Relaxed structures: Tl3PO4

In Tl3PO4, one P atom in 4 was replaced by As, Sn or Sb. All runs used one cell of 32 atoms, in which the atoms and the lattice relaxed.

Tl3PO4 (P63), relaxed in HISS:
{"group": "P6_3", "cell": {"a": 8.699, "c": 5.051}, "sites": [["O", "2b", "1/3", "2/3", 0.1879], ["O", "6c", 0.1423, 0.5498, 0.5923], ["P", "2b", "1/3", "2/3", 0.4942], ["Tl", "6c", 0.0923, 0.3671, 0.9963]]}

As substituting for P in Tl3PO4 (P63), 1 in 4, relaxed in r2SCAN:
{"group": "P3", "cell": {"a": 8.578, "c": 10.237}, "sites": [["As", "1b", "1/3", "2/3", 0.2471], ["O", "1b", "1/3", "2/3", 0.0796], ["O", "1b", "1/3", "2/3", 0.5894], ["O", "1c", "2/3", "1/3", 0.3452], ["O", "1c", "2/3", "1/3", 0.842], ["O", "3d", 0.1211, 0.5226, 0.298], ["O", "3d", 0.1396, 0.5369, 0.7898], ["O", "3d", 0.5386, 0.3992, 0.0428], ["O", "3d", 0.5389, 0.3995, 0.546], ["P", "1b", "1/3", "2/3", 0.7423], ["P", "1c", "2/3", "1/3", 0.4982], ["P", "1c", "2/3", "1/3", 0.995], ["Tl", "3d", 0.086, 0.3565, 0.5077], ["Tl", "3d", 0.0885, 0.3594, 0.9972], ["Tl", "3d", 0.3617, 0.272, 0.7526], ["Tl", "3d", 0.3632, 0.2669, 0.2516]]}

As substituting for P in Tl3PO4 (P63), 1 in 4, relaxed in PBEsol:
{"group": "P3", "cell": {"a": 8.486, "c": 10.191}, "sites": [["As", "1b", "1/3", "2/3", 0.2465], ["O", "1b", "1/3", "2/3", 0.0769], ["O", "1b", "1/3", "2/3", 0.5868], ["O", "1c", "2/3", "1/3", 0.3426], ["O", "1c", "2/3", "1/3", 0.8393], ["O", "3d", 0.1185, 0.5147, 0.2967], ["O", "3d", 0.1373, 0.5307, 0.7888], ["O", "3d", 0.5316, 0.3943, 0.5449], ["O", "3d", 0.5319, 0.3947, 0.0416], ["P", "1b", "1/3", "2/3", 0.7414], ["P", "1c", "2/3", "1/3", 0.4973], ["P", "1c", "2/3", "1/3", 0.994], ["Tl", "3d", 0.0828, 0.3532, 0.5103], ["Tl", "3d", 0.0856, 0.3562, 0.9994], ["Tl", "3d", 0.358, 0.271, 0.7549], ["Tl", "3d", 0.36, 0.2667, 0.2537]]}

As substituting for P in Tl3PO4 (P63), 1 in 4, relaxed in HISS:
{"group": "P3", "cell": {"a": 8.767, "c": 10.163}, "sites": [["As", "1b", "1/3", "2/3", 0.249], ["O", "1b", "1/3", "2/3", 0.0828], ["O", "1b", "1/3", "2/3", 0.5913], ["O", "1c", "2/3", "1/3", 0.3475], ["O", "1c", "2/3", "1/3", 0.844], ["O", "3d", 0.1265, 0.5379, 0.3015], ["O", "3d", 0.1437, 0.5504, 0.7921], ["O", "3d", 0.5515, 0.4076, 0.5488], ["O", "3d", 0.5517, 0.408, 0.0452], ["P", "1b", "1/3", "2/3", 0.7434], ["P", "1c", "2/3", "1/3", 0.4998], ["P", "1c", "2/3", "1/3", 0.9962], ["Tl", "3d", 0.0871, 0.3646, 0.5039], ["Tl", "3d", 0.0905, 0.368, 0.9927], ["Tl", "3d", 0.3693, 0.2773, 0.7486], ["Tl", "3d", 0.3717, 0.2736, 0.2478]]}

Sn substituting for P in Tl3PO4 (P63), 1 in 4, relaxed in r2SCAN:
{"group": "P3", "cell": {"a": 8.619, "c": 10.194}, "sites": [["O", "1b", "1/3", "2/3", 0.0605], ["O", "1b", "1/3", "2/3", 0.581], ["O", "1c", "2/3", "1/3", 0.3518], ["O", "1c", "2/3", "1/3", 0.8388], ["O", "3d", 0.0874, 0.4994, 0.3075], ["O", "3d", 0.1393, 0.5433, 0.7825], ["O", "3d", 0.5376, 0.3969, 0.0401], ["O", "3d", 0.5397, 0.3987, 0.5535], ["P", "1b", "1/3", "2/3", 0.7344], ["P", "1c", "2/3", "1/3", 0.505], ["P", "1c", "2/3", "1/3", 0.9922], ["Sn", "1b", "1/3", "2/3", 0.255], ["Tl", "3d", 0.0756, 0.3523, 0.5067], ["Tl", "3d", 0.0923, 0.3695, 0.993], ["Tl", "3d", 0.3571, 0.2687, 0.7542], ["Tl", "3d", 0.3691, 0.2722, 0.2548]]}

Sn substituting for P in Tl3PO4 (P63), 1 in 4, relaxed in PBEsol:
{"group": "P3", "cell": {"a": 8.522, "c": 10.139}, "sites": [["O", "1b", "1/3", "2/3", 0.0593], ["O", "1b", "1/3", "2/3", 0.5788], ["O", "1c", "2/3", "1/3", 0.3493], ["O", "1c", "2/3", "1/3", 0.8364], ["O", "3d", 0.0843, 0.4906, 0.306], ["O", "3d", 0.1363, 0.5396, 0.7822], ["O", "3d", 0.5332, 0.3952, 0.0395], ["O", "3d", 0.5337, 0.3953, 0.5527], ["P", "1b", "1/3", "2/3", 0.734], ["P", "1c", "2/3", "1/3", 0.5043], ["P", "1c", "2/3", "1/3", 0.9915], ["Sn", "1b", "1/3", "2/3", 0.2557], ["Tl", "3d", 0.0742, 0.3488, 0.5092], ["Tl", "3d", 0.0912, 0.3666, 0.9943], ["Tl", "3d", 0.3529, 0.2654, 0.7558], ["Tl", "3d", 0.3666, 0.2714, 0.2558]]}

Sb substituting for P in Tl3PO4 (P63), 1 in 4, relaxed in r2SCAN:
{"group": "P3", "cell": {"a": 8.681, "c": 10.3}, "sites": [["O", "1b", "1/3", "2/3", 0.0673], ["O", "1b", "1/3", "2/3", 0.5837], ["O", "1c", "2/3", "1/3", 0.3502], ["O", "1c", "2/3", "1/3", 0.8419], ["O", "3d", 0.0996, 0.5067, 0.3053], ["O", "3d", 0.1416, 0.5387, 0.7829], ["O", "3d", 0.5395, 0.3973, 0.55], ["O", "3d", 0.5421, 0.4009, 0.0417], ["P", "1b", "1/3", "2/3", 0.7354], ["P", "1c", "2/3", "1/3", 0.5024], ["P", "1c", "2/3", "1/3", 0.9939], ["Sb", "1b", "1/3", "2/3", 0.2521], ["Tl", "3d", 0.0763, 0.3531, 0.5145], ["Tl", "3d", 0.0883, 0.3635, 0.9895], ["Tl", "3d", 0.3644, 0.2752, 0.7542], ["Tl", "3d", 0.3705, 0.2656, 0.2514]]}

Sb substituting for P in Tl3PO4 (P63), 1 in 4, relaxed in PBEsol:
{"group": "P3", "cell": {"a": 8.593, "c": 10.251}, "sites": [["O", "1b", "1/3", "2/3", 0.0656], ["O", "1b", "1/3", "2/3", 0.5811], ["O", "1c", "2/3", "1/3", 0.3474], ["O", "1c", "2/3", "1/3", 0.839], ["O", "3d", 0.097, 0.4979, 0.304], ["O", "3d", 0.1392, 0.5338, 0.7821], ["O", "3d", 0.5312, 0.3907, 0.5486], ["O", "3d", 0.5353, 0.3962, 0.0403], ["P", "1b", "1/3", "2/3", 0.7346], ["P", "1c", "2/3", "1/3", 0.5013], ["P", "1c", "2/3", "1/3", 0.9927], ["Sb", "1b", "1/3", "2/3", 0.2524], ["Tl", "3d", 0.0728, 0.3504, 0.5175], ["Tl", "3d", 0.0859, 0.3613, 0.9916], ["Tl", "3d", 0.3604, 0.2736, 0.7566], ["Tl", "3d", 0.3677, 0.2659, 0.2532]]}

Sb substituting for P in Tl3PO4 (P63), 1 in 4, relaxed in HISS:
{"group": "P3", "cell": {"a": 8.894, "c": 10.23}, "sites": [["O", "1b", "1/3", "2/3", 0.0708], ["O", "1b", "1/3", "2/3", 0.585], ["O", "1c", "2/3", "1/3", 0.353], ["O", "1c", "2/3", "1/3", 0.844], ["O", "3d", 0.1067, 0.5243, 0.3094], ["O", "3d", 0.146, 0.5531, 0.7844], ["O", "3d", 0.5516, 0.4045, 0.5531], ["O", "3d", 0.5553, 0.4092, 0.0441], ["P", "1b", "1/3", "2/3", 0.7359], ["P", "1c", "2/3", "1/3", 0.5043], ["P", "1c", "2/3", "1/3", 0.9953], ["Sb", "1b", "1/3", "2/3", 0.2537], ["Tl", "3d", 0.0765, 0.3621, 0.5109], ["Tl", "3d", 0.0905, 0.3734, 0.984], ["Tl", "3d", 0.372, 0.2801, 0.7506], ["Tl", "3d", 0.38, 0.2743, 0.2482]]}
